Relaxed structures: Mg2GeO4

A uniaxial stress strained Mg2GeO4 along [001]. Positive strain is tensile. The atoms and the rest of the lattice relaxed, so that the only stress is the imposed one.

Mg2GeO4 (Imma), relaxed in GAM (VASP):
{"group": "Imma", "cell": {"a": 5.88, "b": 11.906, "c": 8.506}, "sites": [["Ge", "8h", 0, 0.1166, 0.6182], ["Mg", "4a", 0, 0, 0], ["Mg", "4e", 0, 0.25, 0.9759], ["Mg", "8g", 0.25, 0.1309, 0.25], ["O", "4e", 0, 0.25, 0.219], ["O", "4e", 0, 0.25, 0.7287], ["O", "8h", 0, 0.0004, 0.7494], ["O", "16j", 0.2497, 0.1229, 0.997]]}

Mg2GeO4 (Imma), relaxed in HISS (our DFT code):
{"group": "Imma", "cell": {"a": 5.794, "b": 11.708, "c": 8.346}, "sites": [["Ge", "8h", 0, 0.1173, 0.6189], ["Mg", "4a", 0, 0, 0], ["Mg", "4e", 0, 0.25, 0.9781], ["Mg", "8g", 0.25, 0.1304, 0.25], ["O", "4e", 0, 0.25, 0.2214], ["O", "4e", 0, 0.25, 0.7283], ["O", "8h", 0, 0.0009, 0.7493], ["O", "16j", 0.2497, 0.1229, 0.5035]]}

Mg2GeO4 (Imma), -1% uniaxial strain along [001], relaxed in HSE06 (our DFT code):
{"group": "Imma", "cell": {"a": 5.832, "b": 11.793, "c": 8.306}, "sites": [["Ge", "8h", 0, 0.1172, 0.6185], ["Mg", "4a", 0, 0, 0], ["Mg", "4e", 0, 0.25, 0.9779], ["Mg", "8g", 0.25, 0.1307, 0.25], ["O", "4e", 0, 0.25, 0.2222], ["O", "4e", 0, 0.25, 0.729], ["O", "8h", 0, 0.0001, 0.7491], ["O", "16j", 0.2489, 0.123, 0.9968]]}

Mg2GeO4 (Imma), -1% uniaxial strain along [001], relaxed in PBEsol (our DFT code):
{"group": "Imma", "cell": {"a": 5.845, "b": 11.821, "c": 8.324}, "sites": [["Ge", "8h", 0, 0.1168, 0.8817], ["Mg", "4b", 0, 0, 0.5], ["Mg", "4e", 0, 0.25, 0.5229], ["Mg", "8g", 0.25, 0.1308, 0.25], ["O", "4e", 0, 0.25, 0.278], ["O", "4e", 0, 0.25, 0.7699], ["O", "8h", 0, 0.0007, 0.2497], ["O", "16j", 0.2479, 0.1231, 0.5025]]}

Mg2GeO4 (Imma), -1% uniaxial strain along [001], relaxed in r2SCAN (our DFT code):
{"group": "Imma", "cell": {"a": 5.833, "b": 11.796, "c": 8.299}, "sites": [["Ge", "8h", 0, 0.1171, 0.6186], ["Mg", "4a", 0, 0, 0], ["Mg", "4e", 0, 0.25, 0.9778], ["Mg", "8g", 0.25, 0.1307, 0.25], ["O", "4e", 0, 0.25, 0.2227], ["O", "4e", 0, 0.25, 0.7298], ["O", "8h", 0, 0.0003, 0.2506], ["O", "16j", 0.2485, 0.1231, 0.997]]}

Mg2GeO4 (Imma), -1% uniaxial strain along [001], relaxed in GAM (VASP):
{"group": "Imma", "cell": {"a": 5.895, "b": 11.94, "c": 8.418}, "sites": [["Ge", "8h", 0, 0.1167, 0.6182], ["Mg", "4a", 0, 0, 0], ["Mg", "4e", 0, 0.25, 0.9759], ["Mg", "8g", 0.25, 0.1311, 0.25], ["O", "4e", 0, 0.25, 0.2201], ["O", "4e", 0, 0.25, 0.7289], ["O", "8h", 0, 0.0001, 0.7491], ["O", "16j", 0.2493, 0.1229, 0.9969]]}

Mg2GeO4 (Imma), -1% uniaxial strain along [001], relaxed in r2SCAN+D3(BJ) (our DFT code):
{"group": "Imma", "cell": {"a": 5.813, "b": 11.758, "c": 8.263}, "sites": [["Ge", "8h", 0, 0.1171, 0.8813], ["Mg", "4b", 0, 0, 0.5], ["Mg", "4e", 0, 0.25, 0.5218], ["Mg", "8g", 0.25, 0.1308, 0.25], ["O", "4e", 0, 0.25, 0.2765], ["O", "4e", 0, 0.25, 0.7695], ["O", "8h", 0, 0.0006, 0.2496], ["O", "16j", 0.2481, 0.1232, 0.503]]}

Mg2GeO4 (Imma), +1% uniaxial strain along [001], relaxed in HSE06 (our DFT code):
{"group": "Imma", "cell": {"a": 5.804, "b": 11.729, "c": 8.474}, "sites": [["Ge", "8h", 0, 0.117, 0.6187], ["Mg", "4a", 0, 0, 0], ["Mg", "4e", 0, 0.25, 0.9779], ["Mg", "8g", 0.25, 0.1303, 0.25], ["O", "4e", 0, 0.25, 0.2197], ["O", "4e", 0, 0.25, 0.7287], ["O", "8h", 0, 0.0008, 0.7499], ["O", "16j", 0.2499, 0.1229, 0.5027]]}

Mg2GeO4 (Imma), +1% uniaxial strain along [001], relaxed in PBEsol (our DFT code):
{"group": "Imma", "cell": {"a": 5.816, "b": 11.755, "c": 8.492}, "sites": [["Ge", "8h", 0, 0.1167, 0.8814], ["Mg", "4b", 0, 0, 0.5], ["Mg", "4e", 0, 0.25, 0.523], ["Mg", "8g", 0.25, 0.1303, 0.25], ["O", "4e", 0, 0.25, 0.2807], ["O", "4e", 0, 0.25, 0.77], ["O", "8h", 0, 0.0002, 0.7492], ["O", "16j", 0.2493, 0.123, 0.5018]]}

Mg2GeO4 (Imma), +1% uniaxial strain along [001], relaxed in r2SCAN (our DFT code):
{"group": "Imma", "cell": {"a": 5.805, "b": 11.732, "c": 8.467}, "sites": [["Ge", "8h", 0, 0.117, 0.6188], ["Mg", "4a", 0, 0, 0], ["Mg", "4e", 0, 0.25, 0.9777], ["Mg", "8g", 0.25, 0.1303, 0.25], ["O", "4e", 0, 0.25, 0.22], ["O", "4e", 0, 0.25, 0.7297], ["O", "8h", 0, 0.0005, 0.7504], ["O", "16j", 0.2498, 0.123, 0.9975]]}

Mg2GeO4 (Imma), +1% uniaxial strain along [001], relaxed in GAM (VASP):
{"group": "Imma", "cell": {"a": 5.866, "b": 11.876, "c": 8.588}, "sites": [["Ge", "8h", 0, 0.1166, 0.6183], ["Mg", "4a", 0, 0, 0], ["Mg", "4e", 0, 0.25, 0.9759], ["Mg", "8g", 0.25, 0.1306, 0.25], ["O", "4e", 0, 0.25, 0.218], ["O", "4e", 0, 0.25, 0.7285], ["O", "8h", 0, 0.0006, 0.7494], ["O", "16j", 0.25, 0.1228, 0.997]]}

Mg2GeO4 (Imma), +1% uniaxial strain along [001], relaxed in r2SCAN+D3(BJ) (our DFT code):
{"group": "Imma", "cell": {"a": 5.786, "b": 11.694, "c": 8.429}, "sites": [["Ge", "8h", 0, 0.1169, 0.619], ["Mg", "4a", 0, 0, 0], ["Mg", "4e", 0, 0.25, 0.978], ["Mg", "8g", 0.25, 0.1303, 0.25], ["O", "4e", 0, 0.25, 0.2207], ["O", "4e", 0, 0.25, 0.7304], ["O", "8h", 0, 0.0003, 0.7507], ["O", "16j", 0.2495, 0.1231, 0.9977]]}

Mg2GeO4 (Imma), +2% uniaxial strain along [001], relaxed in HSE06 (our DFT code):
{"group": "Imma", "cell": {"a": 5.79, "b": 11.7, "c": 8.558}, "sites": [["Ge", "8h", 0, 0.117, 0.8813], ["Mg", "4b", 0, 0, 0.5], ["Mg", "4e", 0, 0.25, 0.5221], ["Mg", "8g", 0.25, 0.13, 0.25], ["O", "4e", 0, 0.25, 0.2814], ["O", "4e", 0, 0.25, 0.7716], ["O", "8h", 0, 0.0011, 0.75], ["O", "16j", 0.2495, 0.1228, 0.9973]]}

Mg2GeO4 (Imma), +2% uniaxial strain along [001], relaxed in PBEsol (our DFT code):
{"group": "Imma", "cell": {"a": 5.803, "b": 11.725, "c": 8.576}, "sites": [["Ge", "8h", 0, 0.1166, 0.6186], ["Mg", "4a", 0, 0, 0], ["Mg", "4e", 0, 0.25, 0.9769], ["Mg", "8g", 0.25, 0.1301, 0.25], ["O", "4e", 0, 0.25, 0.2181], ["O", "4e", 0, 0.25, 0.7298], ["O", "8h", 0, 0.0006, 0.7511], ["O", "16j", 0.2499, 0.123, 0.9983]]}

Mg2GeO4 (Imma), +2% uniaxial strain along [001], relaxed in r2SCAN (our DFT code):
{"group": "Imma", "cell": {"a": 5.791, "b": 11.703, "c": 8.55}, "sites": [["Ge", "8h", 0, 0.1169, 0.6189], ["Mg", "4a", 0, 0, 0], ["Mg", "4e", 0, 0.25, 0.9776], ["Mg", "8g", 0.25, 0.1301, 0.25], ["O", "4e", 0, 0.25, 0.2189], ["O", "4e", 0, 0.25, 0.7294], ["O", "8h", 0, 0.0008, 0.7506], ["O", "16j", 0.2497, 0.123, 0.5024]]}

Mg2GeO4 (Imma), +2% uniaxial strain along [001], relaxed in GAM (VASP):
{"group": "Imma", "cell": {"a": 5.852, "b": 11.847, "c": 8.673}, "sites": [["Ge", "8h", 0, 0.1165, 0.6183], ["Mg", "4a", 0, 0, 0], ["Mg", "4e", 0, 0.25, 0.976], ["Mg", "8g", 0.25, 0.1304, 0.25], ["O", "4e", 0, 0.25, 0.2172], ["O", "4e", 0, 0.25, 0.7281], ["O", "8h", 0, 0.0007, 0.7493], ["O", "16j", 0.2498, 0.1228, 0.5031]]}

Mg2GeO4 (Imma), +2% uniaxial strain along [001], relaxed in r2SCAN+D3(BJ) (our DFT code):
{"group": "Imma", "cell": {"a": 5.772, "b": 11.665, "c": 8.513}, "sites": [["Ge", "8h", 0, 0.1169, 0.881], ["Mg", "4b", 0, 0, 0.5], ["Mg", "4e", 0, 0.25, 0.522], ["Mg", "8g", 0.25, 0.1301, 0.25], ["O", "4e", 0, 0.25, 0.2805], ["O", "4e", 0, 0.25, 0.7698], ["O", "8h", 0, 0.0006, 0.749], ["O", "16j", 0.2499, 0.123, 0.9979]]}

Mg2GeO4 (Imma), +2% uniaxial strain along [001], relaxed in HISS (our DFT code):
{"group": "Imma", "cell": {"a": 5.767, "b": 11.65, "c": 8.513}, "sites": [["Ge", "8h", 0, 0.1171, 0.619], ["Mg", "4a", 0, 0, 0], ["Mg", "4e", 0, 0.25, 0.9781], ["Mg", "8g", 0.25, 0.1299, 0.25], ["O", "4e", 0, 0.25, 0.219], ["O", "4e", 0, 0.25, 0.7277], ["O", "8h", 0, 0.0016, 0.7497], ["O", "16j", 0.2487, 0.1227, 0.5033]]}

Mg2GeO4 (Imma), +2% uniaxial strain along [001], other dimensions held, relaxed in HSE06 (our DFT code):
{"group": "Imma", "cell": {"a": 5.818, "b": 11.76, "c": 8.558}, "sites": [["Ge", "8h", 0, 0.117, 0.8815], ["Mg", "4b", 0, 0, 0.5], ["Mg", "4e", 0, 0.25, 0.5224], ["Mg", "8g", 0.25, 0.1301, 0.25], ["O", "4e", 0, 0.25, 0.2815], ["O", "4e", 0, 0.25, 0.7724], ["O", "8h", 0, 0.0012, 0.7505], ["O", "16j", 0.2495, 0.1228, 0.9971]]}

Mg2GeO4 (Imma), +2% uniaxial strain along [001], other dimensions held, relaxed in PBEsol (our DFT code):
{"group": "Imma", "cell": {"a": 5.83, "b": 11.787, "c": 8.576}, "sites": [["Ge", "8h", 0, 0.1167, 0.6184], ["Mg", "4a", 0, 0, 0], ["Mg", "4e", 0, 0.25, 0.9766], ["Mg", "8g", 0.25, 0.1302, 0.25], ["O", "4e", 0, 0.25, 0.218], ["O", "4e", 0, 0.25, 0.729], ["O", "8h", 0, 0.0006, 0.7505], ["O", "16j", 0.2498, 0.123, 0.998]]}

Mg2GeO4 (Imma), +2% uniaxial strain along [001], other dimensions held, relaxed in r2SCAN (our DFT code):
{"group": "Imma", "cell": {"a": 5.818, "b": 11.763, "c": 8.55}, "sites": [["Ge", "8h", 0, 0.1169, 0.6187], ["Mg", "4a", 0, 0, 0], ["Mg", "4e", 0, 0.25, 0.9773], ["Mg", "8g", 0.25, 0.1302, 0.25], ["O", "4e", 0, 0.25, 0.2188], ["O", "4e", 0, 0.25, 0.7287], ["O", "8h", 0, 0.0009, 0.7501], ["O", "16j", 0.2497, 0.1229, 0.5026]]}

Mg2GeO4 (Imma), +2% uniaxial strain along [001], other dimensions held, relaxed in GAM (VASP):
{"group": "Imma", "cell": {"a": 5.88, "b": 11.906, "c": 8.673}, "sites": [["Ge", "8h", 0, 0.1166, 0.882], ["Mg", "4b", 0, 0, 0.5], ["Mg", "4e", 0, 0.25, 0.5243], ["Mg", "8g", 0.25, 0.1305, 0.25], ["O", "4e", 0, 0.25, 0.283], ["O", "4e", 0, 0.25, 0.7726], ["O", "8h", 0, 0.0008, 0.7512], ["O", "16j", 0.2498, 0.1227, 0.9968]]}

Mg2GeO4 (Imma), +2% uniaxial strain along [001], other dimensions held, relaxed in r2SCAN+D3(BJ) (our DFT code):
{"group": "Imma", "cell": {"a": 5.799, "b": 11.725, "c": 8.513}, "sites": [["Ge", "8h", 0, 0.1169, 0.6188], ["Mg", "4a", 0, 0, 0], ["Mg", "4e", 0, 0.25, 0.9776], ["Mg", "8g", 0.25, 0.1302, 0.25], ["O", "4e", 0, 0.25, 0.2194], ["O", "4e", 0, 0.25, 0.7294], ["O", "8h", 0, 0.0007, 0.7504], ["O", "16j", 0.25, 0.123, 0.5024]]}
